Relaxed structures: Sc3In2N5

Biaxial strain was applied to Sc3In2N5 in the (0001) plane. Positive strain is tensile. Indices refer to the conventional cell of the ordered crystal (R-3m). On the cubic axes of the simpler crystal in which Sc and In aren't told apart, (0001) is of the type {111}. The atoms and the rest of the lattice relaxed, so that the only stress is the imposed one.

Sc3In2N5 (R-3m), -1.6% biaxial strain in the (0001) plane, relaxed in PBEsol (VASP):
{"group": "R-3m", "cell": {"a": 3.17, "c": 39.508}, "sites": [["In", "6c", 0, 0, 0.2014], ["N", "3b", 0, 0, 0.5], ["N", "6c", 0, 0, 0.097], ["N", "6c", 0, 0, 0.3007], ["Sc", "3a", 0, 0, 0], ["Sc", "6c", 0, 0, 0.3988]]}

Sc3In2N5 (R-3m), -0.8% biaxial strain in the (0001) plane, relaxed in PBEsol (VASP):
{"group": "R-3m", "cell": {"a": 3.196, "c": 39.343}, "sites": [["In", "6c", 0, 0, 0.2014], ["N", "3b", 0, 0, 0.5], ["N", "6c", 0, 0, 0.097], ["N", "6c", 0, 0, 0.3006], ["Sc", "3a", 0, 0, 0], ["Sc", "6c", 0, 0, 0.3988]]}

Sc3In2N5 (R-3m), +0.8% biaxial strain in the (0001) plane, relaxed in PBEsol (VASP):
{"group": "R-3m", "cell": {"a": 3.247, "c": 39.017}, "sites": [["In", "6c", 0, 0, 0.2014], ["N", "3b", 0, 0, 0.5], ["N", "6c", 0, 0, 0.097], ["N", "6c", 0, 0, 0.3006], ["Sc", "3a", 0, 0, 0], ["Sc", "6c", 0, 0, 0.3989]]}

Sc3In2N5 (R-3m), +1.6% biaxial strain in the (0001) plane, relaxed in PBEsol (VASP):
{"group": "R-3m", "cell": {"a": 3.273, "c": 38.855}, "sites": [["In", "6c", 0, 0, 0.2014], ["N", "3b", 0, 0, 0.5], ["N", "6c", 0, 0, 0.097], ["N", "6c", 0, 0, 0.3006], ["Sc", "3a", 0, 0, 0], ["Sc", "6c", 0, 0, 0.3989]]}

Sc3In2N5 (R-3m), +1.6% biaxial strain in the (0001) plane, other dimensions held, relaxed in PBEsol (VASP):
{"group": "R-3m", "cell": {"a": 3.273, "c": 39.179}, "sites": [["In", "6c", 0, 0, 0.2014], ["N", "3b", 0, 0, 0.5], ["N", "6c", 0, 0, 0.097], ["N", "6c", 0, 0, 0.3006], ["Sc", "3a", 0, 0, 0], ["Sc", "6c", 0, 0, 0.3989]]}
